Relaxed structures: TiO2

In TiO2, every Ti atom was replaced by Nb or Hf. Each began in the structure of TiO2, and the atoms and the lattice relaxed within its symmetry.

NbO2 (Pbcn), unstable to distortion according to a learned potential, relaxed in PBEsol (Quantum ESPRESSO):
{"group": "Pbcn", "cell": {"a": 4.845, "b": 5.645, "c": 5.099}, "sites": [["Nb", "4c", 0, 0.1386, 0.75], ["O", "8d", 0.2252, 0.1503, 0.4103]]}

HfO2 (Pbcn), relaxed in PBEsol (Quantum ESPRESSO):
{"group": "Pbcn", "cell": {"a": 4.892, "b": 5.703, "c": 5.195}, "sites": [["Hf", "4c", 0, 0.1782, 0.75], ["O", "8d", 0.2255, 0.1057, 0.4227]]}

NbO2 (Pbcn), held on the lattice of TiO2, relaxed in PBEsol (Quantum ESPRESSO):
{"group": "Pbcn", "cell": {"a": 4.539, "b": 5.497, "c": 4.881}, "sites": [["Nb", "4c", 0, 0.1279, 0.75], ["O", "8d", 0.2346, 0.3814, 0.9209]]}
